Relaxed structures from a DFT study of interstitial H in Y2O3 (Ia-3)

They can include metastable forms and reference structures, such as a clean host or a free molecule. Learned potentials proposed many of the starting structures, and made any amorphous part.

A periodic cell (HO48Y32, charge -1), relaxed in HSE06:
81
Lattice="0 0 -10.6087 0 10.6087 0 10.6087 0 0" pbc="T T T"
Y 2.649 3.008 -10.593
Y 10.6 5.308 -10.588
O 3.817 1.379 -9.553
O 6.803 3.924 -9.575
O 1.482 6.698 -9.552
O 9.12 9.232 -9.571
O 9.562 1.49 -9.238
O 1.033 3.815 -9.222
O 6.341 6.791 -9.235
O 4.259 9.122 -9.228
O 6.684 1.042 -9.124
O 3.931 4.26 -9.122
O 9.221 6.367 -9.102
O 1.378 9.574 -9.11
Y 5.304 2.651 -8.296
Y 0.005 7.953 -8.286
Y 2.308 5.312 -7.961
Y 7.627 5.298 -7.954
Y 8.297 10.605 -7.963
Y 2.992 0.022 -7.935
Y 10.607 2.652 -7.617
Y 5.304 7.96 -7.616
O 1.369 1.049 -6.777
O 9.248 4.249 -6.775
O 3.936 6.356 -6.806
O 6.678 9.569 -6.792
O 4.251 1.509 -6.67
O 6.362 3.82 -6.7
O 1.054 6.774 -6.665
O 9.544 9.1 -6.692
O 9.107 1.366 -6.36
O 1.515 3.908 -6.441
O 6.811 6.69 -6.368
O 3.812 9.235 -6.351
Y 5.284 0.015 -5.302
Y 7.951 2.994 -5.314
Y 5.325 5.311 -5.31
Y 2.65 7.615 -5.305
Y 7.958 8.283 -5.299
Y 10.602 10.587 -5.312
Y 2.573 2.37 -5.212
Y 0.11 5.191 -5.194
O 6.791 1.371 -4.263
O 3.933 3.905 -4.312
O 9.138 6.661 -4.251
O 1.488 9.22 -4.272
O 0.992 1.37 -3.908
O 9.472 3.786 -3.909
H 1.441 3.86 -3.859
O 4.253 6.775 -3.936
O 6.337 9.108 -3.926
O 3.908 1.051 -3.792
O 6.691 4.269 -3.817
O 1.394 6.438 -3.789
O 9.213 9.549 -3.822
Y 5.319 2.654 -3.01
Y 10.6 7.96 -2.997
Y 7.617 0 -2.653
Y 2.931 5.207 -2.733
Y 8.295 5.304 -2.653
Y 2.293 10.593 -2.656
Y 0.094 2.731 -2.374
Y 5.279 7.934 -2.312
O 9.241 1.049 -1.508
O 6.674 6.349 -1.492
O 3.922 9.552 -1.488
O 6.36 1.486 -1.381
O 4.251 3.791 -1.397
O 1.395 4.309 -1.372
O 9.554 6.804 -1.368
O 1.041 9.119 -1.373
O 1.512 1.394 -1.052
O 3.794 6.669 -1.052
O 9.135 3.933 -1.05
O 6.788 9.227 -1.046
Y 0.002 0.019 -0.017
Y 5.299 0.003 -0.005
Y 7.978 2.31 -0.024
Y 5.287 5.301 -0.02
Y 7.95 7.614 0.001
Y 2.651 8.294 -0.001

A periodic cell (HO48Y32, charge +1), relaxed in DD-RSH-CAM:
81
Lattice="0 0 -10.6087 0 10.6087 0 10.6087 0 0" pbc="T T T"
Y 7.936 2.285 -10.581
Y 2.677 3.009 -10.595
Y 0.014 5.333 -10.569
Y 5.317 5.303 -10.601
Y 7.96 7.605 -10.6
Y 2.667 8.286 -10.587
Y 5.314 10.6 -10.6
Y 10.606 10.586 -10.589
O 3.827 1.378 -9.562
O 6.792 3.914 -9.553
O 9.133 9.22 -9.553
O 1.496 6.687 -9.54
O 9.568 1.475 -9.217
O 1.057 3.816 -9.214
O 6.362 6.782 -9.22
O 4.267 9.116 -9.225
O 6.691 1.036 -9.121
O 3.929 4.253 -9.12
O 9.234 6.358 -9.107
O 1.39 9.556 -9.118
Y 5.321 2.655 -8.309
Y 0.012 7.947 -8.3
Y 3.015 10.593 -7.961
Y 8.3 10.6 -7.958
Y 2.318 5.306 -7.945
Y 7.616 5.296 -7.948
Y 0.006 2.647 -7.605
Y 5.311 7.946 -7.602
O 1.407 1.04 -6.782
O 9.234 4.248 -6.772
O 3.93 6.348 -6.771
O 6.692 9.553 -6.775
O 4.289 1.477 -6.699
O 6.36 3.812 -6.677
O 1.055 6.788 -6.671
O 9.553 9.098 -6.692
O 9.143 1.357 -6.341
O 1.499 3.916 -6.346
O 6.799 6.682 -6.348
O 3.828 9.22 -6.349
Y 2.745 2.333 -5.382
Y 10.596 10.516 -5.384
Y 7.96 2.981 -5.304
Y 0.017 5.307 -5.3
Y 5.327 5.312 -5.294
Y 2.671 7.607 -5.296
Y 7.944 8.289 -5.289
Y 5.309 10.587 -5.299
H 0.259 2.375 -4.388
O 6.769 1.374 -4.252
O 3.849 3.924 -4.266
O 9.129 6.659 -4.241
O 1.501 9.285 -4.236
O 0.869 1.703 -4.055
O 9.664 3.711 -3.927
O 4.267 6.787 -3.909
O 6.355 9.119 -3.91
O 3.853 1.063 -3.833
O 6.727 4.241 -3.812
O 1.393 6.373 -3.811
O 9.238 9.555 -3.833
Y 5.307 2.651 -2.996
Y 0.004 7.956 -2.988
Y 3.01 5.304 -2.646
Y 8.31 5.31 -2.633
Y 2.351 10.565 -2.594
Y 7.613 10.605 -2.648
Y 5.32 7.942 -2.293
Y 10.575 2.701 -2.121
O 6.707 6.34 -1.486
O 3.918 9.559 -1.487
O 9.22 1.044 -1.446
O 6.348 1.474 -1.38
O 4.264 3.823 -1.381
O 1.39 4.281 -1.436
O 9.572 6.791 -1.372
O 1.067 9.114 -1.368
O 1.49 1.382 -1.089
O 9.119 3.933 -1.011
O 3.833 6.684 -1.041
O 6.791 9.22 -1.044

A periodic cell (HO48Y32, net moment 1 μB), relaxed in DD-RSH-CAM:
81
Lattice="0 0 -10.6087 0 10.6087 0 10.6087 0 0" pbc="T T T"
Y 2.654 3.002 -10.606
Y 10.602 5.306 -10.601
Y 7.955 7.605 -10.607
O 3.821 1.383 -9.561
O 6.788 3.917 -9.562
O 1.481 6.69 -9.56
O 9.126 9.222 -9.562
O 9.561 1.481 -9.226
O 1.046 3.82 -9.224
O 6.351 6.785 -9.224
O 4.258 9.123 -9.225
O 6.688 1.044 -9.125
O 3.921 4.255 -9.128
O 9.223 6.352 -9.12
O 1.385 9.561 -9.124
Y 5.304 2.649 -8.307
Y 0.002 7.955 -8.306
Y 2.303 5.307 -7.96
Y 7.607 5.301 -7.957
Y 3.005 10.607 -7.956
Y 8.306 10.605 -7.958
Y 10.607 2.648 -7.607
Y 5.306 7.956 -7.607
O 1.385 1.044 -6.786
O 9.228 4.253 -6.784
O 3.923 6.353 -6.79
O 6.689 9.56 -6.787
O 4.258 1.481 -6.688
O 6.353 3.821 -6.691
O 1.049 6.782 -6.685
O 9.559 9.118 -6.69
O 9.122 1.379 -6.355
O 1.49 3.914 -6.374
O 6.793 6.688 -6.354
O 3.821 9.223 -6.352
Y 2.644 2.299 -5.298
Y 7.953 2.998 -5.31
Y 0.012 5.29 -5.292
Y 5.312 5.309 -5.308
Y 2.654 7.606 -5.305
Y 7.956 8.304 -5.302
Y 5.304 10.607 -5.305
Y 10.605 10.599 -5.311
O 6.785 1.381 -4.257
O 3.848 3.917 -4.271
O 9.129 6.683 -4.255
O 1.482 9.222 -4.258
O 1.032 1.455 -3.918
O 9.539 3.812 -3.916
H 1.435 3.864 -3.868
O 4.258 6.784 -3.919
O 6.35 9.123 -3.919
O 3.916 1.047 -3.821
O 6.689 4.257 -3.822
O 1.388 6.372 -3.814
O 9.221 9.558 -3.823
Y 5.307 2.648 -3.004
Y 10.604 7.958 -3.001
Y 3.002 5.295 -2.66
Y 2.3 10.605 -2.65
Y 7.605 10.607 -2.651
Y 8.305 5.304 -2.65
Y 0.006 2.658 -2.301
Y 5.304 7.955 -2.299
O 9.225 1.044 -1.482
O 1.385 4.269 -1.456
O 6.687 6.35 -1.483
O 3.919 9.559 -1.483
O 6.352 1.481 -1.384
O 4.256 3.819 -1.388
O 9.558 6.788 -1.381
O 1.047 9.125 -1.383
O 1.483 1.386 -1.048
O 9.127 3.917 -1.046
O 3.821 6.686 -1.046
O 6.788 9.223 -1.046
Y 7.956 2.297 0
Y 5.304 5.303 0
Y 2.653 8.305 0
Y 5.304 10.606 0
Y 10.608 10.607 0

A periodic cell (HO48Y32, charge -1), relaxed in DD-RSH-CAM:
81
Lattice="0 0 -10.6087 0 10.6087 0 10.6087 0 0" pbc="T T T"
Y 2.647 3.013 -10.596
Y 10.601 5.307 -10.59
O 3.825 1.383 -9.552
O 6.796 3.921 -9.574
O 9.126 9.228 -9.568
O 1.474 6.702 -9.549
O 9.561 1.482 -9.235
O 1.036 3.822 -9.219
O 6.345 6.785 -9.229
O 4.258 9.13 -9.223
O 6.689 1.044 -9.131
O 3.926 4.258 -9.131
O 9.217 6.365 -9.11
O 1.381 9.572 -9.117
Y 5.305 2.651 -8.303
Y 0.003 7.952 -8.293
Y 2.302 5.312 -7.96
Y 7.62 5.299 -7.954
Y 8.303 10.606 -7.962
Y 2.999 0.022 -7.936
Y 0.001 2.652 -7.613
Y 5.304 7.961 -7.609
O 1.373 1.051 -6.771
O 9.243 4.242 -6.772
O 3.932 6.36 -6.798
O 6.683 9.566 -6.787
O 4.256 1.495 -6.679
O 6.364 3.828 -6.704
O 1.06 6.771 -6.67
O 9.545 9.109 -6.696
O 9.115 1.371 -6.362
O 1.506 3.909 -6.445
O 6.802 6.694 -6.368
O 3.82 9.233 -6.352
Y 5.286 0.015 -5.304
Y 7.952 3 -5.314
Y 5.322 5.31 -5.309
Y 2.65 7.611 -5.303
Y 7.959 8.291 -5.301
Y 10.604 10.588 -5.312
Y 2.576 2.371 -5.214
Y 0.105 5.197 -5.199
O 6.782 1.376 -4.26
O 3.944 3.906 -4.308
O 1.48 9.217 -4.268
O 9.141 6.668 -4.244
O 0.996 1.358 -3.908
O 9.469 3.796 -3.911
H 1.45 3.853 -3.854
O 4.251 6.77 -3.931
O 6.339 9.115 -3.923
O 3.905 1.054 -3.802
O 6.694 4.267 -3.824
O 1.393 6.443 -3.798
O 9.209 9.546 -3.83
Y 5.316 2.655 -3.015
Y 10.599 7.959 -3.002
Y 2.931 5.211 -2.729
Y 8.299 5.302 -2.655
Y 2.29 10.595 -2.656
Y 7.61 10.606 -2.653
Y 0.091 2.727 -2.373
Y 5.281 7.933 -2.305
O 9.233 1.044 -1.496
O 6.678 6.349 -1.484
O 3.919 9.55 -1.479
O 6.36 1.477 -1.385
O 4.248 3.8 -1.4
O 1.396 4.306 -1.361
O 9.55 6.796 -1.373
O 1.044 9.128 -1.377
O 1.502 1.397 -1.055
O 9.141 3.929 -1.053
O 3.808 6.678 -1.047
O 6.781 9.221 -1.046
Y 0 0.016 -0.017
Y 5.301 0.001 -0.003
Y 7.977 2.303 -0.024
Y 5.287 5.302 -0.018
Y 7.95 7.607 0.001
Y 2.651 8.301 0.001
